HfTiIr2Au2Ga2 (P-4m2)

This crystal was built from HfTiIr2Cu2Ga2 (P-4m2) by replacing Cu by Au.

r2SCAN: meta-GGA DFT (our DFT code), gave the structure
HSE06: hybrid DFT (our DFT code), relaxed for itself
PBEsol: plane-wave DFT (our DFT code), relaxed for itself

Computing times, on virtual CPUs of a shared AMD EPYC server
Method | k-points | One run
r2SCAN (our DFT code) | 9×9×6 | 2.3 min on 1 CPU
r2SCAN (VASP) | 9×9×6 | not given
PBEsol (our DFT code) | 9×9×6 | 79 s on 1 CPU
r2SCAN+SOC (our DFT code) | 9×9×6 | 2.9 min on 2 CPUs
HSE06 (our DFT code) | 9×9×6 | 3.2 min on 12 CPUs
PBEsol+DMFT (w2dynamics) | 10×10×6 | not given
One run is the wall time to compute the 8-atom cell from scratch, at fixed geometry with those k-points, plus any analysis of its bands, orbitals and charges, which differs between methods. DMFT's k-points and times are for primitive cells, which can have fewer atoms, and one run covers its bands and all the iterations of its loop.

The cell's proportions changed by 28% as it relaxed. The resistivity is only the part that phonons cause in a perfect, ordered crystal, by the Boltzmann equation with harmonic phonons and no thermal expansion. In tests, half of 74 compounds measured 1.1 to 2 times r2SCAN's value, or 1.2 to 2.1 times PBEsol's, in part from their defects. A quarter measured more, carbides often several times as much, and a few about a third less than was computed. Spin-orbit coupling is left out, and can matter with Au or Hf or Ir: in tests with Ta, W, Re, Ir and Pt, leaving it out put the resistivity 4 to 36% low. The mean over directions is the inverse of the mean conductivity, and is near a polycrystal's value. HSE06 tends to make a metal's bands too wide and its moments too large, so a GGA is often nearer to measurement.

The crystal is tetragonal, P-4m2 (No. 115), with a = 4.084 Å, c = 7.666 Å. Its sites are Ti 1c (1/2, 1/2, 1/2); Au 2g (1/2, 0, 0.251); Ga 1b (1/2, 1/2, 0), 1d (0, 0, 1/2); Hf 1a (0, 0, 0); Ir 2g (0, 1/2, 0.283).

Method | Formation energy (eV/atom) | Volume per atom (Å³) | Resistivity from phonons at 300 K (mean over directions), in μΩ cm | Bulk modulus (GPa)
r2SCAN | −0.514 | 15.98 | n/a | n/a
HSE06 | −0.552 | 15.95 | n/a | n/a
PBEsol | −0.496 | 15.69 | 123 | 184

It has no band gap in r2SCAN. It has none in HSE06 either. The machine-learned potential SevenNet-l3i5 has no result, as it relaxes the parent to another structure. Dynamical mean-field theory (PBEsol+DMFT in w2dynamics; U = 3.7 eV and J = 0.57 eV on Ti d) describes the paramagnet at 600 K. Such results depend on U and J. The paramagnet is a Fermi liquid. It has a mass enhancement of 1.0 and no large unscreened d moment.

At 0 K, PBEsol finds no imaginary vibration in a supercell of 144 atoms.